Relaxed structures: InGaN2

Biaxial strain was applied to InGaN2 in the (001) plane. Positive strain is tensile. Indices refer to the conventional cell of the ordered crystal (P-4m2). The atoms and the rest of the lattice relaxed, so that the only stress is the imposed one.

InGaN2 (P-4m2), -0.5% biaxial strain in the (001) plane, relaxed in PBEsol:
{"group": "P-4m2", "cell": {"a": 3.32, "c": 4.81}, "sites": [["Ga", "1a", 0, 0, 0], ["In", "1c", 0.5, 0.5, 0.5], ["N", "2g", 0, 0.5, 0.2204]]}

InGaN2 (P-4m2), +0.5% biaxial strain in the (001) plane, relaxed in PBEsol:
{"group": "P-4m2", "cell": {"a": 3.353, "c": 4.754}, "sites": [["Ga", "1a", 0, 0, 0], ["In", "1c", 0.5, 0.5, 0.5], ["N", "2g", 0, 0.5, 0.2201]]}

InGaN2 (P-4m2), +1% biaxial strain in the (001) plane, relaxed in PBEsol:
{"group": "P-4m2", "cell": {"a": 3.37, "c": 4.725}, "sites": [["Ga", "1a", 0, 0, 0], ["In", "1c", 0.5, 0.5, 0.5], ["N", "2g", 0, 0.5, 0.2199]]}

InGaN2 (P-4m2), +1% biaxial strain in the (001) plane, other dimensions held, relaxed in PBEsol:
{"group": "P-4m2", "cell": {"a": 3.37, "c": 4.782}, "sites": [["Ga", "1a", 0, 0, 0], ["In", "1c", 0.5, 0.5, 0.5], ["N", "2g", 0, 0.5, 0.2203]]}
